Computed properties of ScGaAlP3 (C222)

ScGaAlP3 was modelled from Ga2AlN3 (C2221; itself made from GaN by substitution) by rearranging the Al and Ga atoms into a pattern of space group C222, then replacing N by P, then replacing 50% of the Ga by Sc in an ordered pattern.

We optimised the atoms and lattice with plane-wave HSE06 in VASP, keeping the symmetry. For comparison we relaxed it with r2SCAN (VASP) and the machine-learned potential PET-OMAD-S.

Computing times, on virtual CPUs of a shared Intel Xeon server
Method | k-points | One run
HSE06 (VASP) | 3×3×3 | 14 min on 16 CPUs
r2SCAN (VASP) | 5×5×4 | 4.4 min on 4 CPUs
r2SCAN+rVV10 (VASP) | 5×5×4 | 10 min on 2 CPUs
TASK (VASP) | 5×5×4 | 7.6 min on 1 CPU
DD-r2SCANH (VASP) | 3×3×3 | 6 min on 16 CPUs
PET-OMAD-S | n/a | under 1 s on 1 CPU
One run is the wall time to compute the 12-atom cell from scratch, at fixed geometry with those k-points, plus any analysis of its bands, orbitals and charges, which differs between methods. One run of DD-r2SCANH (VASP) leaves out the run for its permittivity. Semilocal runs correct the energies, forces and stresses of HSE06 (VASP) for a coarse k-mesh, and a single run's time leaves them out.

The formation energy's elemental references include orthorhombic P. The HSE06 k-mesh is coarse, which can put its gap about 0.05 eV off.

The crystal is orthorhombic (C222). Its primitive cell in extended XYZ format, in Å:
12
Lattice="2.7927 -8.4286 0 2.7927 8.4286 0 0 0 5.6861" pbc="T T T"
P 1.368 2.776 5.478
P 1.311 -2.775 5.607
P 4.217 -0.103 5.607
P 4.16 2.776 2.977
P 4.217 -2.775 2.848
P 1.311 -0.103 2.848
Al 2.764 -7.125 4.227
Al 2.764 4.248 4.227
Ga 2.764 6.99 1.384
Ga 2.764 -1.439 4.227
Sc 2.764 1.379 1.384
Sc 2.764 -4.256 1.384

At 0 K, PET-OMAD-S finds no imaginary vibration in a supercell of 24 atoms. Its HSE06 energy of mixing from Ga2AlP3 and Sc2AlP3 in the C222 structure is +44 meV/atom.

Property | Method and value
Band gap (eV) | HSE06 gives 2.27, r2SCAN gives 1.73
Formation energy (eV/atom) | HSE06 gives −0.719, r2SCAN gives −0.733, PET-OMAD-S gives −0.571
Volume per atom (Å³) | HSE06 gives 22.31, r2SCAN gives 22.28, PET-OMAD-S gives 22.04
Bulk modulus (GPa) | PET-OMAD-S gives 75

In HSE06 the valence edge is mainly P p.